Crystal record: TaVP2O10 (Cm)

This crystal was modelled from VPO5 (C2/c) by relaxing it anew from a structure of space group C2/m, then replacing 50% of the V by Ta in an ordered pattern.

PBEsol: plane-wave DFT (VASP), gave the structure
HSE06: hybrid DFT (VASP), at the PBEsol geometry
PBE+U: local-orbital DFT (SIESTA; U = 3 eV on V 3d), relaxed for itself

Computing times, on virtual CPUs of a shared server
Method | k-points | One run
PBEsol (VASP) | 5×5×5 | not given
PBE+U (SIESTA) | 5×5×5 | 2 min on 4 CPUs
MS2 (VASP) | 5×5×5 | not given
HSE06 (VASP) | 3×3×3 | not given
One run is the wall time to compute the 14-atom cell from scratch, at fixed geometry with those k-points, plus any analysis of its bands, orbitals and charges, which differs between methods.

The formation energy's elemental references include orthorhombic P.

The crystal is monoclinic (Cm). Its primitive cell in fractional coordinates:
a, b, c = 5.422, 5.422, 6.362 Å; α, β, γ = 102.12°, 102.12°, 71.85°
O 0.382 0.382 0.2805
O 0.6338 0.6338 0.7345
O 0.1179 0.1179 0.8848
O 0.8822 0.8822 0.1107
O 0.5483 0.1471 0.8019
O 0.1471 0.5483 0.8019
O 0.4578 0.8416 0.1912
O 0.8416 0.4578 0.1912
O 0.8418 0.8418 0.4946
O 0.1498 0.1498 0.5136
P 0.2448 0.2448 0.753
P 0.7567 0.7567 0.2472
Ta 0.1788 0.1788 0.2187
V 0.8173 0.8173 0.7763

Property | Method and value
Band gap (eV) | PBEsol gives 1.64, HSE06 gives 3.08, PBE+U gives 1.91
Formation energy (eV/atom) | PBEsol gives −2.413
Volume per atom (Å³) | PBEsol gives 12.26, PBE+U gives 12.64
Harmonic-mean hole mass (m_e) | PBE+U gives 2.63

In PBEsol the gap is indirect; the valence edge is mainly O p; the conduction edge is mainly V d.

At 0 K, the machine-learned potential PET-OMat-S finds no imaginary vibration at the zone centre. Its PBEsol energy of mixing from VPO5 and TaPO5 in the C2/m structure is +12 meV/atom.